InGa2Al5N8 (P-42m)

The starting structure is that of GaAl3N4 (P-43m), with 1/6 of the Al replaced by In in one ordered arrangement.

PBE: plane-wave DFT (VASP), gave the structure
PET-OMat-S: machine-learned potential, relaxed for itself
r2SCAN: meta-GGA DFT (VASP), at the PBE geometry

Computing times, on virtual CPUs of a shared server
Method | k-points | One run
PBE (VASP) | 6×6×3 | 3.5 min on 1 CPU
r2SCAN (VASP) | 6×6×3 | 7.1 min on 2 CPUs
PET-OMat-S | n/a | under 1 s on 1 CPU
One run is the wall time to compute the 16-atom cell from scratch, at fixed geometry with those k-points, plus any analysis of its bands, orbitals and charges, which differs between methods.

Property | Method and value
Band gap (eV) | PBE gives 2.37, r2SCAN gives 2.87
Formation energy (eV/atom) | PBE gives −0.946, PET-OMat-S gives −1.001
Volume per atom (Å³) | PBE gives 11.51, PET-OMat-S gives 11.51
Bulk modulus (GPa) | PET-OMat-S gives 175
Harmonic-mean electron mass (m_e) | PBE gives 0.238, r2SCAN gives 0.254
Harmonic-mean hole mass (m_e) | r2SCAN gives 0.60

In PBE the gap is direct; the valence edge is mainly N p.

At 0 K, PET-OMat-S finds no imaginary vibration in a supercell of 64 atoms.

The crystal is tetragonal (P-42m). Its primitive cell in fractional coordinates:
a, b, c = 4.521, 4.521, 9.012 Å; α, β, γ = 90°, 90°, 90°
N 0.2584 0.2584 0.6237
N 0.7663 0.2337 0.8573
N 0.7416 0.7416 0.6237
N 0.2337 0.7663 0.8573
N 0.2337 0.2337 0.1427
N 0.7416 0.2584 0.3763
N 0.7663 0.7663 0.1427
N 0.2584 0.7416 0.3763
Al 0 0.5 0.7413
Al 0.5 0 0.7413
Al 0 0.5 0.2587
Al 0.5 0.5 0.5
Al 0.5 0 0.2587
Ga 0 0 0
Ga 0 0 0.5
In 0.5 0.5 0

Al has 4 N at 1.91 to 1.92 Å; In has 4 N at 2.13 Å; Ga has 4 N at 1.97 to 1.99 Å.